Relaxed structures: NbPd12Sn3

In NbPd12Sn3, one Sn atom in 6 (site 2 of 2) was replaced by Ge, As or Sb. All runs used one cell of 32 atoms, in which the atoms and the lattice relaxed.

Ge substituting for Sn (site 2 of 2) in NbPd12Sn3 (P4/mmm), 1 in 6, relaxed in r2SCAN:
{"group": "I4mm", "cell": {"a": 5.617, "c": 31.827}, "sites": [["Ge", "2a", 0, 0, 0.8702], ["Nb", "2a", 0, 0, 0.4983], ["Nb", "2a", 0, 0, 0.9999], ["Pd", "4b", 0, 0.5, 0.123], ["Pd", "4b", 0, 0.5, 0.251], ["Pd", "4b", 0, 0.5, 0.3773], ["Pd", "4b", 0, 0.5, 0.4994], ["Pd", "8c", 0.248, 0.248, 0.9397], ["Pd", "8c", 0.2481, 0.2481, 0.8145], ["Pd", "8c", 0.2495, 0.2495, 0.559], ["Pd", "8c", 0.2498, 0.2498, 0.1874], ["Sn", "2a", 0, 0, 0.1256], ["Sn", "2a", 0, 0, 0.2509], ["Sn", "2a", 0, 0, 0.3749], ["Sn", "2a", 0, 0, 0.6259], ["Sn", "2a", 0, 0, 0.7503]]}

Ge substituting for Sn (site 2 of 2) in NbPd12Sn3 (P4/mmm), 1 in 6, relaxed in PBEsol:
{"group": "I4mm", "cell": {"a": 5.579, "c": 31.595}, "sites": [["Ge", "2a", 0, 0, 0.8711], ["Nb", "2a", 0, 0, 0.4985], ["Nb", "2a", 0, 0, 0.9998], ["Pd", "4b", 0, 0.5, 0.123], ["Pd", "4b", 0, 0.5, 0.251], ["Pd", "4b", 0, 0.5, 0.3772], ["Pd", "4b", 0, 0.5, 0.4993], ["Pd", "8c", 0.2478, 0.2478, 0.9396], ["Pd", "8c", 0.248, 0.248, 0.8145], ["Pd", "8c", 0.2495, 0.2495, 0.5591], ["Pd", "8c", 0.2498, 0.2498, 0.1874], ["Sn", "2a", 0, 0, 0.1255], ["Sn", "2a", 0, 0, 0.2509], ["Sn", "2a", 0, 0, 0.3749], ["Sn", "2a", 0, 0, 0.6258], ["Sn", "2a", 0, 0, 0.7504]]}

As substituting for Sn (site 2 of 2) in NbPd12Sn3 (P4/mmm), 1 in 6, relaxed in r2SCAN:
{"group": "I4mm", "cell": {"a": 5.619, "c": 31.928}, "sites": [["As", "2a", 0, 0, 0.8692], ["Nb", "2a", 0, 0, 0.0004], ["Nb", "2a", 0, 0, 0.4982], ["Pd", "4b", 0, 0.5, 0], ["Pd", "4b", 0, 0.5, 0.1231], ["Pd", "4b", 0, 0.5, 0.2505], ["Pd", "4b", 0, 0.5, 0.3774], ["Pd", "8c", 0.2489, 0.2489, 0.9406], ["Pd", "8c", 0.2493, 0.2493, 0.8138], ["Pd", "8c", 0.2495, 0.2495, 0.1872], ["Pd", "8c", 0.2496, 0.2496, 0.5593], ["Sn", "2a", 0, 0, 0.1254], ["Sn", "2a", 0, 0, 0.2506], ["Sn", "2a", 0, 0, 0.3749], ["Sn", "2a", 0, 0, 0.6258], ["Sn", "2a", 0, 0, 0.7499]]}

As substituting for Sn (site 2 of 2) in NbPd12Sn3 (P4/mmm), 1 in 6, relaxed in PBEsol:
{"group": "I4mm", "cell": {"a": 5.581, "c": 31.676}, "sites": [["As", "2a", 0, 0, 0.87], ["Nb", "2a", 0, 0, 0.0002], ["Nb", "2a", 0, 0, 0.4983], ["Pd", "4b", 0, 0.5, 0.1231], ["Pd", "4b", 0, 0.5, 0.2507], ["Pd", "4b", 0, 0.5, 0.3772], ["Pd", "4b", 0, 0.5, 0.4998], ["Pd", "8c", 0.2486, 0.2486, 0.9402], ["Pd", "8c", 0.2491, 0.2491, 0.814], ["Pd", "8c", 0.2496, 0.2496, 0.5593], ["Pd", "8c", 0.2496, 0.2496, 0.1872], ["Sn", "2a", 0, 0, 0.1253], ["Sn", "2a", 0, 0, 0.2506], ["Sn", "2a", 0, 0, 0.3751], ["Sn", "2a", 0, 0, 0.6257], ["Sn", "2a", 0, 0, 0.7501]]}

Sb substituting for Sn (site 2 of 2) in NbPd12Sn3 (P4/mmm), 1 in 6, relaxed in r2SCAN:
{"group": "I4mm", "cell": {"a": 5.635, "c": 31.977}, "sites": [["Nb", "2a", 0, 0, 0.0005], ["Nb", "2a", 0, 0, 0.4999], ["Pd", "4b", 0, 0.5, 0.0003], ["Pd", "4b", 0, 0.5, 0.1229], ["Pd", "4b", 0, 0.5, 0.2498], ["Pd", "4b", 0, 0.5, 0.3772], ["Pd", "8c", 0.2496, 0.2496, 0.3128], ["Pd", "8c", 0.2497, 0.2497, 0.1868], ["Pd", "8c", 0.2497, 0.2497, 0.4412], ["Pd", "8c", 0.2499, 0.2499, 0.0595], ["Sb", "2a", 0, 0, 0.8737], ["Sn", "2a", 0, 0, 0.1256], ["Sn", "2a", 0, 0, 0.2499], ["Sn", "2a", 0, 0, 0.3741], ["Sn", "2a", 0, 0, 0.6258], ["Sn", "2a", 0, 0, 0.7496]]}

Sb substituting for Sn (site 2 of 2) in NbPd12Sn3 (P4/mmm), 1 in 6, relaxed in PBEsol:
{"group": "I4mm", "cell": {"a": 5.596, "c": 31.745}, "sites": [["Nb", "2a", 0, 0, 0.0004], ["Nb", "2a", 0, 0, 0.4999], ["Pd", "4b", 0, 0.5, 0.0002], ["Pd", "4b", 0, 0.5, 0.123], ["Pd", "4b", 0, 0.5, 0.2498], ["Pd", "4b", 0, 0.5, 0.3771], ["Pd", "8c", 0.2497, 0.2497, 0.3129], ["Pd", "8c", 0.2498, 0.2498, 0.1868], ["Pd", "8c", 0.2499, 0.2499, 0.4409], ["Pd", "8c", 0.2499, 0.2499, 0.0595], ["Sb", "2a", 0, 0, 0.8739], ["Sn", "2a", 0, 0, 0.1255], ["Sn", "2a", 0, 0, 0.2498], ["Sn", "2a", 0, 0, 0.3743], ["Sn", "2a", 0, 0, 0.6256], ["Sn", "2a", 0, 0, 0.7497]]}
